Crystal record: BaSnHfZrO6 (Fmm2)

This crystal was modelled from BaSrTi2O6 (Pm; itself made from BaTiO3 by substitution) by replacing Ti by Zr, then replacing Sr by Sn, then replacing 50% of the Zr by Hf in an ordered pattern.

How was it computed?
VASP relaxed the cell in PBEsol, with PBE PAW potentials (O, Zr_sv, Sn_d, Ba_sv, Hf_pv), a 520 eV cutoff, Gaussian smearing of 0.02 eV. That geometry also served for the hybrid PBE0@PBE (GPAW). A copy was also relaxed with the machine-learned potential MACE-MPA-0+D3(BJ).

Computing times, on virtual CPUs of a shared server
Method | k-points | One run
PBEsol (VASP) | 4×4×4 | not given
r2SCAN (VASP) | 4×4×4 | not given
PBE0@PBE (GPAW) | 2×2×2 | 4.3 min on 6 CPUs
MACE-MPA-0+D3(BJ) | n/a | 1 s on 1 CPU
One run is the wall time to compute the 20-atom cell from scratch, at fixed geometry with those k-points, plus any analysis of its bands, orbitals and charges, which differs between methods.

Where are the atoms?
Orthorhombic, Fmm2 (No. 42), with a = 8.296 Å, b = 16.583 Å, c = 8.362 Å
O 8c (0, 0.2510, 0.037), 8c (0, 0.1175, 0.257), 8c (0, 0.3836, 0.254), 16e (0.251, 0.1323, 0.021), 4a (0, 0, 0.006), 4a (0, 0, 0.505)
Hf 8c (0, 0.1248, 0.495)
Zr 8c (0, 0.3743, 0.493)
Sn 8b (1/4, 1/4, 0.181)
Ba 8d (0.249, 0, 0.245)

What does the calculation predict?
Band gap (eV): PBEsol gives 2.97, PBE0@PBE gives 4.93
Formation energy (eV/atom): PBEsol gives −3.003, MACE-MPA-0+D3(BJ) gives −3.111
Volume per atom (Å³): PBEsol gives 14.38, MACE-MPA-0+D3(BJ) gives 14.84
Bulk modulus (GPa): MACE-MPA-0+D3(BJ) gives 146

In PBEsol the gap is indirect; the valence edge is mainly O p and Sn s; the conduction edge is mainly Zr d and Hf d.

What is known of its stability?
At 0 K, MACE-MPA-0+D3(BJ) finds no imaginary vibration in a supercell of 80 atoms.